Relaxed structures: Ta3Al2C

In Ta3Al2C, one C atom in 4 was replaced by B, N or Si. All runs used one cell of 24 atoms, in which the atoms and the lattice relaxed.

Ta3Al2C (P4132), relaxed in r2SCAN (VASP):
{"group": "P4_132", "cell": {"a": 7.063}, "sites": [["Al", "8c", 0.0706, 0.0706, 0.0706], ["C", "4a", 0.125, 0.625, 0.875], ["Ta", "12d", 0.045, 0.875, 0.705]]}

Ta3Al2C (P4132), relaxed in PBEsol (VASP):
{"group": "P4_132", "cell": {"a": 7.033}, "sites": [["Al", "8c", 0.0695, 0.0695, 0.0695], ["C", "4a", 0.125, 0.625, 0.875], ["Ta", "12d", 0.0452, 0.875, 0.7048]]}

Ta3Al2C (P4132), relaxed in SCAN+rVV10 (VASP):
{"group": "P4_132", "cell": {"a": 7.02}, "sites": [["Al", "8c", 0.0693, 0.0693, 0.0693], ["C", "4a", 0.125, 0.625, 0.875], ["Ta", "12d", 0.0453, 0.875, 0.7047]]}

Ta3Al2C (P4132), relaxed in LAK (VASP):
{"group": "P4_132", "cell": {"a": 7.113}, "sites": [["Al", "8c", 0.071, 0.071, 0.071], ["C", "4a", 0.125, 0.625, 0.875], ["Ta", "12d", 0.0451, 0.875, 0.7049]]}

Ta3Al2C (P4132), relaxed in HSE06 (VASP):
{"group": "P4_132", "cell": {"a": 7.043}, "sites": [["Al", "8c", 0.0704, 0.0704, 0.0704], ["C", "4a", 0.125, 0.625, 0.875], ["Ta", "12d", 0.0452, 0.875, 0.7048]]}

B substituting for C in Ta3Al2C (P4132), 1 in 4, relaxed in r2SCAN (VASP):
{"group": "R32", "cell": {"a": 10.026, "c": 12.254}, "sites": [["Al", "6c", 0, 0, 0.3048], ["Al", "18f", 0.0453, 0.5925, 0.3982], ["B", "3a", 0, 0, 0], ["C", "9e", 0, 0.2482, 0.5], ["Ta", "9d", 0, 0.4205, 0], ["Ta", "9e", 0, 0.8297, 0.5], ["Ta", "18f", 0.0564, 0.1959, 0.1156]]}

B substituting for C in Ta3Al2C (P4132), 1 in 4, relaxed in PBEsol (VASP):
{"group": "R32", "cell": {"a": 9.987, "c": 12.203}, "sites": [["Al", "6c", 0, 0, 0.3057], ["Al", "18f", 0.0446, 0.5912, 0.3978], ["B", "3a", 0, 0, 0], ["C", "9e", 0, 0.2481, 0.5], ["Ta", "9d", 0, 0.4204, 0], ["Ta", "9e", 0, 0.8298, 0.5], ["Ta", "18f", 0.0564, 0.1961, 0.1157]]}

B substituting for C in Ta3Al2C (P4132), 1 in 4, relaxed in SCAN+rVV10 (VASP):
{"group": "R32", "cell": {"a": 9.969, "c": 12.178}, "sites": [["Al", "6c", 0, 0, 0.3057], ["Al", "18f", 0.0445, 0.591, 0.3978], ["B", "3a", 0, 0, 0], ["C", "9e", 0, 0.2483, 0.5], ["Ta", "9d", 0, 0.4204, 0], ["Ta", "9e", 0, 0.8297, 0.5], ["Ta", "18f", 0.0566, 0.1961, 0.1156]]}

B substituting for C in Ta3Al2C (P4132), 1 in 4, relaxed in LAK (VASP):
{"group": "R32", "cell": {"a": 10.099, "c": 12.343}, "sites": [["Al", "6c", 0, 0, 0.3046], ["Al", "18f", 0.0456, 0.593, 0.3983], ["B", "3a", 0, 0, 0], ["C", "9e", 0, 0.2482, 0.5], ["Ta", "9d", 0, 0.4205, 0], ["Ta", "9e", 0, 0.8297, 0.5], ["Ta", "18f", 0.0563, 0.1959, 0.1155]]}

B substituting for C in Ta3Al2C (P4132), 1 in 4, relaxed in HSE06 (VASP):
{"group": "R32", "cell": {"a": 10.0, "c": 12.223}, "sites": [["Al", "6c", 0, 0, 0.3043], ["Al", "18f", 0.0453, 0.5924, 0.3982], ["B", "3a", 0, 0, 0], ["C", "9e", 0, 0.2481, 0.5], ["Ta", "9d", 0, 0.42, 0], ["Ta", "9e", 0, 0.8303, 0.5], ["Ta", "18f", 0.0563, 0.1965, 0.1152]]}

B substituting for C in Ta3Al2C (P4132), 1 in 4, relaxed in LDA (SIESTA):
{"group": "R32", "cell": {"a": 9.91, "c": 12.107}, "sites": [["Al", "6c", 0, 0, 0.3059], ["Al", "18f", 0.0446, 0.591, 0.3978], ["B", "3a", 0, 0, 0], ["C", "9e", 0, 0.2482, 0.5], ["Ta", "9d", 0, 0.4203, 0], ["Ta", "9e", 0, 0.8298, 0.5], ["Ta", "18f", 0.0564, 0.196, 0.1157]]}

N substituting for C in Ta3Al2C (P4132), 1 in 4, relaxed in r2SCAN (VASP):
{"group": "R32", "cell": {"a": 9.961, "c": 12.224}, "sites": [["Al", "6c", 0, 0, 0.3039], ["Al", "18f", 0.0475, 0.5947, 0.3985], ["C", "9e", 0, 0.2517, 0.5], ["N", "3a", 0, 0, 0], ["Ta", "9d", 0, 0.4207, 0], ["Ta", "9e", 0, 0.8296, 0.5], ["Ta", "18f", 0.0574, 0.1925, 0.1128]]}

N substituting for C in Ta3Al2C (P4132), 1 in 4, relaxed in PBEsol (VASP):
{"group": "R32", "cell": {"a": 9.919, "c": 12.175}, "sites": [["Al", "6c", 0, 0, 0.3048], ["Al", "18f", 0.047, 0.5936, 0.3982], ["C", "9e", 0, 0.2517, 0.5], ["N", "3a", 0, 0, 0], ["Ta", "9d", 0, 0.4207, 0], ["Ta", "9e", 0, 0.8296, 0.5], ["Ta", "18f", 0.0574, 0.1925, 0.1126]]}

N substituting for C in Ta3Al2C (P4132), 1 in 4, relaxed in SCAN+rVV10 (VASP):
{"group": "R32", "cell": {"a": 9.901, "c": 12.154}, "sites": [["Al", "6c", 0, 0, 0.305], ["Al", "18f", 0.0469, 0.5933, 0.3982], ["C", "9e", 0, 0.2515, 0.5], ["N", "3a", 0, 0, 0], ["Ta", "9d", 0, 0.421, 0], ["Ta", "9e", 0, 0.8294, 0.5], ["Ta", "18f", 0.0572, 0.1926, 0.1128]]}

N substituting for C in Ta3Al2C (P4132), 1 in 4, relaxed in LAK (VASP):
{"group": "R32", "cell": {"a": 10.034, "c": 12.316}, "sites": [["Al", "6c", 0, 0, 0.3037], ["Al", "18f", 0.0476, 0.5949, 0.3986], ["C", "9e", 0, 0.2518, 0.5], ["N", "3a", 0, 0, 0], ["Ta", "9d", 0, 0.4205, 0], ["Ta", "9e", 0, 0.8296, 0.5], ["Ta", "18f", 0.0578, 0.1928, 0.113]]}

N substituting for C in Ta3Al2C (P4132), 1 in 4, relaxed in HSE06 (VASP):
{"group": "R32", "cell": {"a": 9.931, "c": 12.191}, "sites": [["Al", "6c", 0, 0, 0.3044], ["Al", "18f", 0.0471, 0.594, 0.3984], ["C", "9e", 0, 0.2514, 0.5], ["N", "3a", 0, 0, 0], ["Ta", "9d", 0, 0.4211, 0], ["Ta", "9e", 0, 0.8292, 0.5], ["Ta", "18f", 0.0572, 0.1921, 0.1135]]}

N substituting for C in Ta3Al2C (P4132), 1 in 4, relaxed in LDA (SIESTA):
{"group": "R32", "cell": {"a": 9.841, "c": 12.083}, "sites": [["Al", "6c", 0, 0, 0.3049], ["Al", "18f", 0.0468, 0.5933, 0.3982], ["C", "9e", 0, 0.2516, 0.5], ["N", "3a", 0, 0, 0], ["Ta", "9d", 0, 0.4207, 0], ["Ta", "9e", 0, 0.8296, 0.5], ["Ta", "18f", 0.0572, 0.1924, 0.1126]]}

Si substituting for C in Ta3Al2C (P4132), 1 in 4, relaxed in r2SCAN (VASP):
{"group": "R32", "cell": {"a": 10.145, "c": 12.41}, "sites": [["Al", "6c", 0, 0, 0.3048], ["Al", "18f", 0.0434, 0.5912, 0.398], ["C", "9e", 0, 0.2399, 0.5], ["Si", "3a", 0, 0, 0], ["Ta", "9d", 0, 0.4211, 0], ["Ta", "9e", 0, 0.8293, 0.5], ["Ta", "18f", 0.0549, 0.2057, 0.1248]]}

Si substituting for C in Ta3Al2C (P4132), 1 in 4, relaxed in PBEsol (VASP):
{"group": "R32", "cell": {"a": 10.108, "c": 12.358}, "sites": [["Al", "6c", 0, 0, 0.3058], ["Al", "18f", 0.0426, 0.5898, 0.3975], ["C", "9e", 0, 0.2397, 0.5], ["Si", "3a", 0, 0, 0], ["Ta", "9d", 0, 0.4211, 0], ["Ta", "9e", 0, 0.8294, 0.5], ["Ta", "18f", 0.0546, 0.2057, 0.1253]]}

Si substituting for C in Ta3Al2C (P4132), 1 in 4, relaxed in SCAN+rVV10 (VASP):
{"group": "R32", "cell": {"a": 10.092, "c": 12.322}, "sites": [["Al", "6c", 0, 0, 0.3055], ["Al", "18f", 0.0421, 0.5894, 0.3973], ["C", "9e", 0, 0.2397, 0.5], ["Si", "3a", 0, 0, 0], ["Ta", "9d", 0, 0.4204, 0], ["Ta", "9e", 0, 0.8296, 0.5], ["Ta", "18f", 0.0556, 0.2063, 0.1252]]}

Si substituting for C in Ta3Al2C (P4132), 1 in 4, relaxed in LAK (VASP):
{"group": "R32", "cell": {"a": 10.217, "c": 12.501}, "sites": [["Al", "6c", 0, 0, 0.3044], ["Al", "18f", 0.0435, 0.5918, 0.3982], ["C", "9e", 0, 0.24, 0.5], ["Si", "3a", 0, 0, 0], ["Ta", "9d", 0, 0.4212, 0], ["Ta", "9e", 0, 0.8296, 0.5], ["Ta", "18f", 0.0548, 0.2058, 0.1245]]}

Si substituting for C in Ta3Al2C (P4132), 1 in 4, relaxed in HSE06 (VASP):
{"group": "R32", "cell": {"a": 10.123, "c": 12.373}, "sites": [["Al", "6c", 0, 0, 0.3044], ["Al", "18f", 0.0431, 0.5909, 0.3982], ["C", "9e", 0, 0.2397, 0.5], ["Si", "3a", 0, 0, 0], ["Ta", "9d", 0, 0.4204, 0], ["Ta", "9e", 0, 0.8296, 0.5], ["Ta", "18f", 0.0553, 0.2063, 0.1247]]}

Si substituting for C in Ta3Al2C (P4132), 1 in 4, relaxed in LDA (SIESTA):
{"group": "R32", "cell": {"a": 10.034, "c": 12.253}, "sites": [["Al", "6c", 0, 0, 0.3061], ["Al", "18f", 0.0425, 0.5895, 0.3974], ["C", "9e", 0, 0.2398, 0.5], ["Si", "3a", 0, 0, 0], ["Ta", "9d", 0, 0.4209, 0], ["Ta", "9e", 0, 0.8294, 0.5], ["Ta", "18f", 0.0549, 0.2056, 0.1252]]}
